Crystal record: TiW3Mo3Al (Pmm2)

TiW3Mo3Al was built from TiNb3Mo3Al (Pmm2; itself made from Mo3Al by substitution) by replacing Nb by W.

Structure relaxed by r2SCAN in our DFT code. Relaxed separately: the hybrid HSE06 (our DFT code).

Computing times, on virtual CPUs of a shared AMD EPYC server
Method | k-points | One run
r2SCAN (our DFT code) | 7×7×7 | 72 s on 1 CPU
r2SCAN+SOC (our DFT code) | 7×7×7 | 1.7 min on 2 CPUs
HSE06 (our DFT code) | 6×6×6 | 79 s on 4 CPUs
One run is the wall time to compute the 8-atom cell from scratch, at fixed geometry with those k-points, plus any analysis of its bands, orbitals and charges, which differs between methods.

The resistivity is only the part that phonons cause in a perfect, ordered crystal, by the Boltzmann equation with harmonic phonons and no thermal expansion. In tests, half of 74 compounds measured 1.1 to 2 times r2SCAN's value, or 1.2 to 2.1 times PBEsol's, in part from their defects. A quarter measured more, carbides often several times as much, and a few about a third less than was computed. Spin-orbit coupling is left out, and can matter with W: in tests with Ta, W, Re, Ir and Pt, leaving it out put the resistivity 4 to 36% low. With a mean free path under about 3 nm a real metal's resistivity begins to saturate. That is left out, and may be why PBEsol puts titanium's and vanadium's about 25% high. Vanadium's is 60% high in r2SCAN, which makes its coupling too strong. The mean over directions is the inverse of the mean conductivity, and is near a polycrystal's value. HSE06 tends to make a metal's bands too wide and its moments too large, so a GGA is often nearer to measurement.

The crystal is orthorhombic (Pmm2). Its primitive cell in POSCAR format:
TiW3Mo3Al
1.0
4.9662 0 0
0 5.0262 0
0 0 5.0014
Al Ti W Mo
1 1 3 3
Direct
0.5 0.5 0.5026
0 0 0.9973
0 0.5 0.2498
0.5 0.7498 0.002
0.5 0.2502 0.002
0.2502 0 0.498
0.7498 0 0.498
0 0.5 0.7502

Property | r2SCAN | HSE06
Formation energy (eV/atom) | −0.050 | −0.021
Volume per atom (Å³) | 15.61 | 15.44
Resistivity from phonons at 300 K (mean over directions), in μΩ cm | 46.4 | n/a

It has no band gap in r2SCAN, and the states at the Fermi level are mainly Mo d, W d and Ti d. It has none in HSE06 either. VdW-DF2 in the program VASP disagrees on the volume per atom, giving 16.73 Å³.

At 0 K, r2SCAN finds no imaginary vibration in a supercell of 64 atoms.